Relaxed structures: In6Ga2TeSe7

In a sheet of In6Ga2TeSe7, one In atom in 12 (site 3 of 6) was replaced by Si, Cd or Hg. All runs used one cell of 32 atoms, in which the atoms and the in-plane lattice relaxed.

A sheet of In6Ga2TeSe7, relaxed in r2SCAN:
32
Lattice="4.0099 13.8924 0 -8.0199 0 0 0 0 18.4163" pbc="T T F"
Se -4.01 11.585 6.535
Se 0 11.585 6.535
Se -4.01 4.743 6.61
Se 0 4.743 6.61
Se -6.015 1.151 6.715
Se -2.005 1.151 6.715
Se -2.005 7.949 6.708
Se 2.005 7.949 6.708
Ga -4.01 6.896 7.804
Ga 0 6.896 7.804
In -2.005 10.391 7.774
In 2.005 10.391 7.774
In -6.015 3.538 7.866
In -2.005 3.538 7.866
In -4.01 13.84 7.982
In 0 13.84 7.982
In -4.01 6.947 10.448
In 0 6.947 10.448
In -2.005 10.424 10.545
In 2.005 10.424 10.545
In -6.015 3.534 10.641
In -2.005 3.534 10.641
Ga -4.01 13.752 10.625
Ga 0 13.752 10.625
Se -2.005 8.088 11.753
Se 2.005 8.088 11.753
Se -4.01 11.598 11.808
Se 0 11.598 11.808
Te -6.015 1.012 11.931
Te -2.005 1.012 11.931
Se -4.01 4.714 11.886
Se 0 4.714 11.886

A sheet of In6Ga2TeSe7, relaxed in PBEsol:
32
Lattice="3.973 13.7579 0 -7.9461 0 0 0 0 18.4163" pbc="T T F"
Se -3.973 11.475 6.527
Se 0 11.475 6.527
Se -3.973 4.695 6.599
Se 0 4.695 6.599
Se -5.96 1.137 6.703
Se -1.987 1.137 6.703
Se -1.987 7.874 6.699
Se 1.987 7.874 6.699
Ga -3.973 6.831 7.814
Ga 0 6.831 7.814
In -1.987 10.293 7.789
In 1.987 10.293 7.789
In -5.96 3.503 7.875
In -1.987 3.503 7.875
In -3.973 13.704 7.988
In 0 13.704 7.988
In -3.973 6.878 10.44
In 0 6.878 10.44
In -1.987 10.323 10.541
In 1.987 10.323 10.541
In -5.96 3.502 10.63
In -1.987 3.502 10.63
Ga -3.973 13.62 10.611
Ga 0 13.62 10.611
Se -1.987 8.005 11.765
Se 1.987 8.005 11.765
Se -3.973 11.487 11.822
Se 0 11.487 11.822
Te -5.96 1.004 11.931
Te -1.987 1.004 11.931
Se -3.973 4.669 11.896
Se 0 4.669 11.896

A sheet of In6Ga2TeSe7, relaxed in r2SCAN+D3(BJ):
32
Lattice="3.9902 13.8234 0 -7.9804 0 0 0 0 18.4163" pbc="T T F"
Se -3.99 11.53 6.533
Se 0 11.53 6.533
Se -3.99 4.717 6.606
Se 0 4.717 6.606
Se -5.985 1.144 6.715
Se -1.995 1.144 6.715
Se -1.995 7.912 6.705
Se 1.995 7.912 6.705
Ga -3.99 6.862 7.803
Ga 0 6.862 7.803
In -1.995 10.341 7.779
In 1.995 10.341 7.779
In -5.985 3.52 7.871
In -1.995 3.52 7.871
In -3.99 13.77 7.991
In 0 13.77 7.991
In -3.99 6.911 10.44
In 0 6.911 10.44
In -1.995 10.372 10.541
In 1.995 10.372 10.541
In -5.985 3.517 10.636
In -1.995 3.517 10.636
Ga -3.99 13.684 10.625
Ga 0 13.684 10.625
Se -1.995 8.046 11.753
Se 1.995 8.046 11.753
Se -3.99 11.538 11.812
Se 0 11.538 11.812
Te -5.985 1.009 11.934
Te -1.995 1.009 11.934
Se -3.99 4.692 11.888
Se 0 4.692 11.888

A sheet of In6Ga2TeSe7, relaxed in HISS:
32
Lattice="3.9901 13.8377 0 -7.9801 0 0 0 0 18.4163" pbc="T T F"
Se -3.99 4.725 6.647
Se 0 4.725 6.647
Se -3.99 11.534 6.57
Se 0 11.534 6.57
Se -5.985 1.151 6.737
Se -1.995 1.151 6.737
Se -1.995 7.919 6.743
Se 1.995 7.919 6.743
Ga -3.99 6.871 7.824
Ga 0 6.871 7.824
In -1.995 10.345 7.784
In 1.995 10.345 7.784
In -5.985 3.523 7.871
In -1.995 3.523 7.871
In -3.99 13.788 7.97
In 0 13.788 7.97
In -3.99 6.92 10.458
In 0 6.92 10.458
In -1.995 10.384 10.543
In 1.995 10.384 10.543
In -5.985 3.514 10.633
In -1.995 3.514 10.633
Ga -3.99 13.702 10.604
Ga 0 13.702 10.604
Se -1.995 8.06 11.73
Se 1.995 8.06 11.73
Se -3.99 11.557 11.772
Se 0 11.557 11.772
Te -5.985 1.007 11.897
Te -1.995 1.007 11.897
Se -3.99 4.689 11.851
Se 0 4.689 11.851

A sheet of In6Ga2TeSe7, relaxed in HSE06:
32
Lattice="4.0109 13.9025 0 -8.0218 0 0 0 0 18.4163" pbc="T T F"
Se -4.011 11.59 6.542
Se 0 11.59 6.542
Se -4.011 4.745 6.618
Se 0 4.745 6.618
Se -6.016 1.155 6.712
Se -2.005 1.155 6.712
Se -2.005 7.956 6.714
Se 2.005 7.956 6.714
Ga -4.011 6.903 7.811
Ga 0 6.903 7.811
In -2.005 10.396 7.775
In 2.005 10.396 7.775
In -6.016 3.539 7.863
In -2.005 3.539 7.863
In -4.011 13.852 7.967
In 0 13.852 7.967
In -4.011 6.952 10.462
In 0 6.952 10.462
In -6.016 3.532 10.641
In -2.005 3.532 10.641
In -2.005 10.433 10.55
In 2.005 10.433 10.55
Ga -4.011 13.765 10.617
Ga 0 13.765 10.617
Se -2.005 8.096 11.755
Se 2.005 8.096 11.755
Se -4.011 11.609 11.802
Se 0 11.609 11.802
Te -6.016 1.013 11.924
Te -2.005 1.013 11.924
Se -4.011 4.712 11.879
Se 0 4.712 11.879

Si substituting for In (site 3 of 6) in a sheet of In6Ga2TeSe7, 1 in 12, relaxed in r2SCAN:
32
Lattice="4.0596 13.7294 0 -8.1192 0 0 0 0 18.4163" pbc="T T F"
Se -2.03 1.096 6.618
Se -4.048 11.414 6.554
Se -0.012 11.414 6.554
Se -4.103 4.638 6.715
Se 0.043 4.638 6.715
Se -2.03 7.828 6.691
Se 2.03 7.86 6.694
Se -6.089 1.178 6.832
Ga -4.065 6.857 7.774
Ga 0.006 6.857 7.774
In -2.03 10.236 7.799
In 2.03 10.268 7.794
In -2.03 3.434 7.867
In 0.042 13.677 7.952
In 4.018 13.677 7.952
In -6.089 3.515 8.054
In -4.098 6.899 10.416
In 0.038 6.899 10.416
In -2.03 3.497 10.632
In -2.03 10.267 10.581
In 2.03 10.369 10.578
Ga 0.057 13.641 10.588
Ga 4.002 13.641 10.588
Si -6.089 3.537 10.702
Se -4.259 4.527 11.743
Se 0.199 4.527 11.743
Te -6.089 1.183 11.763
Se -2.03 7.888 11.777
Se 2.03 8.023 11.781
Se -4.025 11.507 11.817
Se -0.035 11.507 11.817
Te -2.03 1.003 11.984

Si substituting for In (site 3 of 6) in a sheet of In6Ga2TeSe7, 1 in 12, relaxed in PBEsol:
32
Lattice="4.0212 13.5953 0 -8.0424 0 0 0 0 18.4163" pbc="T T F"
Se -4.009 11.303 6.547
Se -0.012 11.303 6.547
Se -2.011 1.083 6.606
Se -4.065 4.59 6.7
Se 0.044 4.59 6.7
Se -2.011 7.755 6.681
Se 2.011 7.786 6.684
Se -6.032 1.166 6.821
Ga -4.027 6.793 7.784
Ga 0.006 6.793 7.784
In -2.011 10.138 7.817
In 2.011 10.172 7.81
In -2.011 3.4 7.871
In 0.043 13.541 7.958
In 3.978 13.541 7.958
In -6.032 3.484 8.06
In -4.061 6.832 10.407
In 0.04 6.832 10.407
In -2.011 3.455 10.618
In -2.011 10.162 10.58
In 2.011 10.275 10.576
Ga 0.057 13.506 10.576
Ga 3.964 13.506 10.576
Si -6.032 3.506 10.688
Te -6.032 1.169 11.764
Se -4.211 4.488 11.754
Se 0.19 4.488 11.754
Se -2.011 7.801 11.788
Se 2.011 7.943 11.791
Se -3.984 11.397 11.834
Se -0.037 11.397 11.834
Te -2.011 0.99 11.99

Si substituting for In (site 3 of 6) in a sheet of In6Ga2TeSe7, 1 in 12, relaxed in r2SCAN+D3(BJ):
32
Lattice="4.0391 13.649 0 -8.0782 0 0 0 0 18.4163" pbc="T T F"
Se -2.02 1.087 6.614
Se -4.027 11.351 6.551
Se -0.012 11.351 6.551
Se -4.082 4.608 6.711
Se 0.042 4.608 6.711
Se -2.02 7.784 6.684
Se 2.02 7.813 6.688
Se -6.059 1.174 6.836
Ga -4.044 6.818 7.773
Ga 0.005 6.818 7.773
In -2.02 10.178 7.803
In 2.02 10.21 7.797
In -2.02 3.413 7.869
In 0.043 13.598 7.961
In 3.996 13.598 7.961
In -6.059 3.501 8.065
In -4.077 6.855 10.406
In 0.038 6.855 10.406
In -2.02 3.478 10.623
In -2.02 10.205 10.576
In 2.02 10.309 10.572
Ga 0.057 13.561 10.588
Ga 3.982 13.561 10.588
Si -6.059 3.518 10.704
Se -4.232 4.503 11.749
Se 0.193 4.503 11.749
Te -6.059 1.172 11.769
Se -2.02 7.836 11.776
Se 2.02 7.972 11.779
Se -4.003 11.437 11.822
Se -0.036 11.437 11.822
Te -2.02 1.002 11.987

Si substituting for In (site 3 of 6) in a sheet of In6Ga2TeSe7, 1 in 12, relaxed in HSE06:
32
Lattice="4.0586 13.7134 0 -8.1171 0 0 0 0 18.4163" pbc="T T F"
Se -2.029 1.11 6.635
Se -4.048 11.409 6.564
Se -0.01 11.409 6.564
Se -4.099 4.634 6.704
Se 0.04 4.634 6.704
Se -2.029 7.828 6.686
Se 2.029 7.858 6.686
Se -6.088 1.187 6.84
Ga -4.066 6.86 7.769
Ga 0.007 6.86 7.769
In -2.029 10.226 7.796
In 2.029 10.257 7.795
In -2.029 3.455 7.86
In -6.088 3.531 8.042
In 0.04 13.67 7.951
In 4.019 13.67 7.951
In -4.104 6.875 10.419
In 0.046 6.875 10.419
In -2.029 3.469 10.631
In -2.029 10.25 10.581
In 2.029 10.354 10.583
Ga 0.053 13.628 10.594
Ga 4.005 13.628 10.594
Si -6.088 3.517 10.694
Se -4.259 4.504 11.745
Se 0.201 4.504 11.745
Te -6.088 1.183 11.778
Se -2.029 7.868 11.763
Se 2.029 8.008 11.78
Se -4.021 11.488 11.815
Se -0.037 11.488 11.815
Te -2.029 0.994 11.994

Cd substituting for In (site 3 of 6) in a sheet of In6Ga2TeSe7, 1 in 12, spin-polarized, relaxed in r2SCAN:
32
Lattice="4.0301 13.9716 0 -8.0603 0 0 0 0 18.4163" pbc="T T F"
Se -4.033 11.638 6.505
Se 0.003 11.638 6.505
Se -2.015 1.157 6.687
Se -4.026 4.776 6.693
Se -0.004 4.776 6.693
Se -2.015 7.998 6.69
Se 2.015 7.986 6.703
Se -6.045 1.145 6.791
In 2.015 10.44 7.747
In -2.015 10.453 7.749
Ga -4.022 6.978 7.827
Ga -0.009 6.978 7.827
In -6.045 3.548 7.891
In -2.015 3.517 7.908
In 0.04 13.882 7.97
In 3.99 13.882 7.97
In -4.014 7.017 10.465
In -0.017 7.017 10.465
In -2.015 10.502 10.523
In 2.015 10.468 10.521
Ga -4.057 13.802 10.608
Ga 0.027 13.802 10.608
In -2.015 3.554 10.669
Cd -6.045 3.565 10.777
Se 2.015 8.143 11.743
Te -6.045 0.972 11.811
Se -3.992 4.786 11.842
Se -0.038 4.786 11.842
Se -2.015 8.189 11.754
Se -4.043 11.647 11.779
Se 0.013 11.647 11.779
Te -2.015 1.005 11.921

Cd substituting for In (site 3 of 6) in a sheet of In6Ga2TeSe7, 1 in 12, spin-polarized, relaxed in PBEsol:
32
Lattice="3.9955 13.8422 0 -7.9909 0 0 0 0 18.4163" pbc="T T F"
Se -3.998 11.526 6.494
Se 0.002 11.526 6.494
Se -1.998 1.145 6.682
Se -4 4.726 6.693
Se 0.004 4.726 6.693
Se -1.998 7.923 6.679
Se 1.998 7.912 6.698
Se -5.993 1.135 6.788
Ga -3.985 6.913 7.836
Ga -0.011 6.913 7.836
In 1.998 10.345 7.76
In -1.998 10.354 7.76
In -5.993 3.509 7.949
In -1.998 3.492 7.911
In 0.037 13.746 7.968
In 3.958 13.746 7.968
In -3.976 6.957 10.457
In -0.019 6.957 10.457
In -1.998 10.406 10.516
In 1.998 10.373 10.516
Ga -4.025 13.67 10.588
Ga 0.03 13.67 10.588
In -1.998 3.526 10.657
Cd -5.993 3.545 10.766
Te -5.993 0.97 11.79
Se -1.998 8.114 11.77
Se 1.998 8.066 11.752
Se -4.007 11.54 11.792
Se 0.012 11.54 11.792
Te -1.998 0.996 11.912
Se -3.959 4.745 11.851
Se -0.036 4.745 11.851

Cd substituting for In (site 3 of 6) in a sheet of In6Ga2TeSe7, 1 in 12, spin-polarized, relaxed in r2SCAN+D3(BJ):
32
Lattice="4.0109 13.9051 0 -8.0217 0 0 0 0 18.4163" pbc="T T F"
Se -4.014 11.585 6.505
Se 0.003 11.585 6.505
Se -2.005 1.151 6.688
Se -4.005 4.752 6.688
Se -0.005 4.752 6.688
Se 2.005 7.95 6.7
Se -2.005 7.963 6.686
Se -6.016 1.136 6.795
Ga -4.002 6.945 7.826
Ga -0.009 6.945 7.826
In -2.005 10.405 7.754
In 2.005 10.392 7.752
In -6.016 3.53 7.892
In -2.005 3.501 7.912
In 0.042 13.814 7.98
In 3.969 13.814 7.98
In -3.994 6.983 10.457
In -0.017 6.983 10.457
In 2.005 10.417 10.518
In -2.005 10.452 10.52
Ga -4.039 13.736 10.61
Ga 0.029 13.736 10.61
In -2.005 3.537 10.666
Cd -6.016 3.549 10.763
Se 2.005 8.102 11.743
Te -6.016 0.971 11.81
Se -3.974 4.764 11.844
Se -0.037 4.764 11.844
Se -2.005 8.149 11.754
Se -4.023 11.589 11.784
Se 0.013 11.589 11.784
Te -2.005 1.003 11.926

Hg substituting for In (site 3 of 6) in a sheet of In6Ga2TeSe7, 1 in 12, spin-polarized, relaxed in r2SCAN:
32
Lattice="4.0289 13.9707 0 -8.0579 0 0 0 0 18.4163" pbc="T T F"
Se -4.032 11.633 6.513
Se 0.003 11.633 6.513
Se -2.014 1.162 6.702
Se -4.016 4.779 6.693
Se -0.013 4.779 6.693
Se -2.014 7.995 6.705
Se 2.014 7.985 6.719
Se -6.043 1.131 6.77
In -6.043 3.536 7.841
Ga -4.021 6.975 7.844
Ga -0.008 6.975 7.844
In 2.014 10.44 7.76
In -2.014 10.451 7.76
In -2.014 3.522 7.928
In 0.036 13.88 7.972
In 3.993 13.88 7.972
In -4.013 7.011 10.483
In -0.016 7.011 10.483
In -2.014 10.499 10.534
In 2.014 10.471 10.534
Hg -6.043 3.556 10.597
Ga -4.052 13.802 10.611
Ga 0.023 13.802 10.611
In -2.014 3.573 10.693
Te -6.043 0.998 11.788
Se -4.016 4.776 11.845
Se -0.013 4.776 11.845
Se 2.014 8.147 11.753
Se -2.014 8.189 11.768
Se -4.039 11.652 11.789
Se 0.01 11.652 11.789
Te -2.014 1.008 11.915

Hg substituting for In (site 3 of 6) in a sheet of In6Ga2TeSe7, 1 in 12, spin-polarized, relaxed in PBEsol:
32
Lattice="3.9951 13.8442 0 -7.9902 0 0 0 0 18.4163" pbc="T T F"
Se -3.998 11.524 6.5
Se 0.003 11.524 6.5
Se -1.998 1.15 6.693
Se -3.99 4.732 6.691
Se -0.005 4.732 6.691
Se -1.998 7.924 6.69
Se 1.998 7.913 6.711
Se -5.993 1.121 6.771
Ga -3.985 6.914 7.849
Ga -0.01 6.914 7.849
In 1.998 10.347 7.77
In -1.998 10.355 7.769
In -5.993 3.502 7.897
In -1.998 3.495 7.929
In 0.035 13.747 7.971
In 3.96 13.747 7.971
In -3.975 6.955 10.471
In -0.02 6.955 10.471
In -1.998 10.406 10.526
In 1.998 10.376 10.526
Hg -5.993 3.534 10.629
Ga -4.023 13.671 10.591
Ga 0.028 13.671 10.591
In -1.998 3.541 10.676
Te -5.993 0.987 11.774
Se -1.998 8.116 11.782
Se 1.998 8.07 11.76
Se -4.005 11.544 11.8
Se 0.01 11.544 11.8
Te -1.998 0.999 11.909
Se -3.979 4.739 11.852
Se -0.016 4.739 11.852

Hg substituting for In (site 3 of 6) in a sheet of In6Ga2TeSe7, 1 in 12, spin-polarized, relaxed in r2SCAN+D3(BJ):
32
Lattice="4.0096 13.9033 0 -8.0192 0 0 0 0 18.4163" pbc="T T F"
Se -4.013 11.579 6.512
Se 0.003 11.579 6.512
Se -2.005 1.156 6.703
Se -3.995 4.755 6.687
Se -0.015 4.755 6.687
Se 2.005 7.948 6.716
Se -2.005 7.959 6.701
Se -6.014 1.121 6.772
In -6.014 3.519 7.841
Ga -4.001 6.942 7.842
Ga -0.008 6.942 7.842
In -2.005 10.403 7.765
In 2.005 10.391 7.765
In -2.005 3.504 7.932
In 0.038 13.811 7.981
In 3.972 13.811 7.981
In -3.993 6.976 10.474
In -0.016 6.976 10.474
In -2.005 10.449 10.531
In 2.005 10.419 10.531
Hg -6.014 3.539 10.588
Ga -4.035 13.735 10.612
Ga 0.025 13.735 10.612
In -2.005 3.556 10.688
Te -6.014 0.998 11.788
Se -3.998 4.754 11.847
Se -0.012 4.754 11.847
Se -2.005 8.148 11.768
Se 2.005 8.105 11.753
Se -4.019 11.593 11.794
Se 0.01 11.593 11.794
Te -2.005 1.006 11.92
